Relaxed structures: Ti4SnC2Se

One point defect at a time was put into Ti4SnC2Se: C vacancy; Se-on-Ti antisite (site 1 of 2); Ti-on-Sn antisite. The perfect cell has 32 atoms. Its lattice was held, and the atoms relaxed.

A neutral C vacancy in Ti4SnC2Se (P-6m2), 32-atom cell, relaxed in r2SCAN:
{"group": "P3m1", "cell": {"a": 6.428, "c": 12.678}, "sites": [["C", "1b", "1/3", "2/3", 0.7327], ["C", "3d", 0.3331, 0.1665, 0.2678], ["C", "3d", 0.3336, 0.1668, 0.7322], ["Se", "1c", "2/3", "1/3", 0.4989], ["Se", "3d", 0.1671, 0.3343, 0.4991], ["Sn", "1a", 0, 0, 0.9986], ["Sn", "3d", 0.0005, 0.5003, 0.0006], ["Ti", "1a", 0, 0, 0.3558], ["Ti", "1a", 0, 0, 0.6457], ["Ti", "1c", "2/3", "1/3", 0.1816], ["Ti", "1c", "2/3", "1/3", 0.8168], ["Ti", "3d", 0.0025, 0.5012, 0.6448], ["Ti", "3d", 0.16, 0.3201, 0.18], ["Ti", "3d", 0.1668, 0.3337, 0.8179], ["Ti", "3d", 0.5066, 0.0131, 0.3582]]}

A neutral C vacancy in Ti4SnC2Se (P-6m2), 32-atom cell, relaxed in PBEsol:
{"group": "P3m1", "cell": {"a": 6.363, "c": 12.597}, "sites": [["C", "1a", 0, 0, 0.7328], ["C", "3d", 0.0002, 0.5001, 0.7324], ["C", "3d", 0.5001, 0.0002, 0.2676], ["Se", "1b", "1/3", "2/3", 0.4991], ["Se", "3d", 0.3323, 0.1662, 0.4992], ["Sn", "1c", "2/3", "1/3", 0.9984], ["Sn", "3d", 0.1665, 0.3329, 0.0005], ["Ti", "1b", "1/3", "2/3", 0.1814], ["Ti", "1b", "1/3", "2/3", 0.8171], ["Ti", "1c", "2/3", "1/3", 0.3564], ["Ti", "1c", "2/3", "1/3", 0.6451], ["Ti", "3d", 0.1656, 0.3311, 0.6443], ["Ti", "3d", 0.173, 0.3461, 0.3586], ["Ti", "3d", 0.333, 0.1665, 0.8181], ["Ti", "3d", 0.346, 0.173, 0.1799]]}

A neutral Se-on-Ti antisite (site 1 of 2) in Ti4SnC2Se (P-6m2), 32-atom cell, relaxed in r2SCAN:
{"group": "P3m1", "cell": {"a": 6.428, "c": 12.678}, "sites": [["C", "1c", "2/3", "1/3", 0.2704], ["C", "1c", "2/3", "1/3", 0.7355], ["C", "3d", 0.1561, 0.3123, 0.267], ["C", "3d", 0.1665, 0.333, 0.7343], ["Se", "1a", 0, 0, 0.5013], ["Se", "1b", "1/3", "2/3", 0.3169], ["Se", "3d", 0.0007, 0.5003, 0.507], ["Sn", "1b", "1/3", "2/3", 0.0012], ["Sn", "3d", 0.3354, 0.1677, 0.999], ["Ti", "1a", 0, 0, 0.1753], ["Ti", "1a", 0, 0, 0.8196], ["Ti", "1b", "1/3", "2/3", 0.6443], ["Ti", "3d", 0.0008, 0.5004, 0.8201], ["Ti", "3d", 0.3317, 0.1658, 0.3576], ["Ti", "3d", 0.3377, 0.1689, 0.6462], ["Ti", "3d", 0.5041, 0.0082, 0.1805]]}

A neutral Se-on-Ti antisite (site 1 of 2) in Ti4SnC2Se (P-6m2), 32-atom cell, relaxed in PBEsol:
{"group": "P3m1", "cell": {"a": 6.363, "c": 12.597}, "sites": [["C", "1c", "2/3", "1/3", 0.2699], ["C", "1c", "2/3", "1/3", 0.7354], ["C", "3d", 0.1587, 0.3175, 0.267], ["C", "3d", 0.1665, 0.333, 0.7342], ["Se", "1a", 0, 0, 0.5017], ["Se", "1b", "1/3", "2/3", 0.3218], ["Se", "3d", 0.0017, 0.5009, 0.5058], ["Sn", "1b", "1/3", "2/3", 0.001], ["Sn", "3d", 0.3347, 0.1673, 0.999], ["Ti", "1a", 0, 0, 0.1762], ["Ti", "1a", 0, 0, 0.8195], ["Ti", "1b", "1/3", "2/3", 0.6442], ["Ti", "3d", 0.0007, 0.5004, 0.82], ["Ti", "3d", 0.3329, 0.1665, 0.3585], ["Ti", "3d", 0.3369, 0.1685, 0.6456], ["Ti", "3d", 0.504, 0.0081, 0.1799]]}

A neutral Ti-on-Sn antisite in Ti4SnC2Se (P-6m2), 32-atom cell, relaxed in r2SCAN:
{"group": "P-6m2", "cell": {"a": 6.428, "c": 12.678}, "sites": [["C", "2h", "1/3", "2/3", 0.2679], ["C", "6n", 0.3352, 0.1676, 0.2694], ["Se", "1f", "2/3", "1/3", 0.5], ["Se", "3k", 0.1666, 0.3332, 0.5], ["Sn", "3j", 0.0005, 0.5002, 0], ["Ti", "1a", 0, 0, 0], ["Ti", "2g", 0, 0, 0.3576], ["Ti", "2i", "2/3", "1/3", 0.1824], ["Ti", "6n", 0.1635, 0.3271, 0.1834], ["Ti", "6n", 0.5001, 0.0003, 0.3563]]}

A neutral Ti-on-Sn antisite in Ti4SnC2Se (P-6m2), 32-atom cell, relaxed in PBEsol:
{"group": "P-6m2", "cell": {"a": 6.363, "c": 12.597}, "sites": [["C", "2i", "2/3", "1/3", 0.2673], ["C", "6n", 0.166, 0.332, 0.2688], ["Se", "1b", 0, 0, 0.5], ["Se", "3k", 0.0002, 0.5001, 0.5], ["Sn", "3j", 0.3332, 0.1666, 0], ["Ti", "1c", "1/3", "2/3", 0], ["Ti", "2g", 0, 0, 0.1822], ["Ti", "2h", "1/3", "2/3", 0.3577], ["Ti", "6n", 0.005, 0.5025, 0.1829], ["Ti", "6n", 0.3329, 0.1664, 0.3565]]}
